Computed properties of LaIrGe (P-6m2)

LaIrGe was built from LaNiGe (P-6m2) by replacing Ni by Ir.

Method
The DFT code relaxed the cell in r2SCAN, with the DFT code's soft PAW datasets, plane waves to 500 eV, Gaussian smearing of 0.1 eV. A copy was also relaxed with the hybrid HSE06.

Computing times, on virtual CPUs of a shared AMD EPYC server
Method | k-points | One run
r2SCAN | 10×10×9 | 27 s on 1 CPU
r2SCAN (second run) | 10×10×9 | 17 s on 1 CPU
HSE06 | 8×8×7 | 48 s on 2 CPUs
HISS+SOC | 8×8×7 | 1.7 min on 8 CPUs
One run is the wall time to compute the 3-atom cell from scratch, at fixed geometry with those k-points, plus any analysis of its bands, orbitals and charges, which differs between methods.

The plasma energy is the unscreened one, from the bands' slopes on the Fermi surface, which was sampled on a fine grid of its own, and not on the k-mesh. It is not the plasmon's energy, which is shifted by transitions between bands. Among metals that have been measured, Drude fits to optical data mostly come within 10% of such values for simple and noble metals. They are up to about 40% lower for transition metals and their compounds, and lower still for strongly correlated ones. The mean over directions is a root mean square. Spin-orbit coupling can matter with Ir: in tests on metals with 5d elements, it lowered the plasma energy by 5% typically and 17% at most. The product ρλ of resistivity and mean free path follows from the Fermi surface alone, which was sampled on a fine grid of its own, and not on the k-mesh. It assumes one mean free path λ for all electrons, and gives neither ρ nor λ by itself. The smaller it is, the less resistivity a thin film's or wire's surfaces add. As a guide to real films it is rough: among metals that have been measured, fits to resistivity against thickness match it for some, and are larger for most, at times tenfold. The mean over directions is a harmonic one. Spin-orbit coupling can matter with Ir: in tests on W and Pt, it raised ρλ by 10 to 25%. HSE06 tends to make a metal's bands too wide and its moments too large, so a GGA is often nearer to measurement.

Structure
{"space_group": "P-6m2 (No. 187)", "abc_angstrom": [4.266, 4.266, 4.305], "angles": [90, 90, 120], "sites": [["Ir", "1d", 0.3333, 0.6667, 0.5], ["Ge", "1f", 0.6667, 0.3333, 0.5], ["La", "1a", 0, 0, 0]]}

Stability
At 0 K, PBEsol in a DFT program finds an imaginary vibration in a supercell of 144 atoms, which may only come from too few k-points, though HSE06 finds no imaginary vibration at the zone centre.

Properties
Property | r2SCAN | HSE06
Formation energy (eV/atom) | −0.868 | −0.867
Volume per atom (Å³) | 22.61 | 22.41
Drude plasma energy (mean over directions), in eV | 4.22 | n/a
Resistivity times mean free path, ρλ (mean over directions), in 10⁻¹⁶ Ω m² | 12.6 | n/a

It has no band gap in r2SCAN. It has none in HSE06 or HISS+SOC either.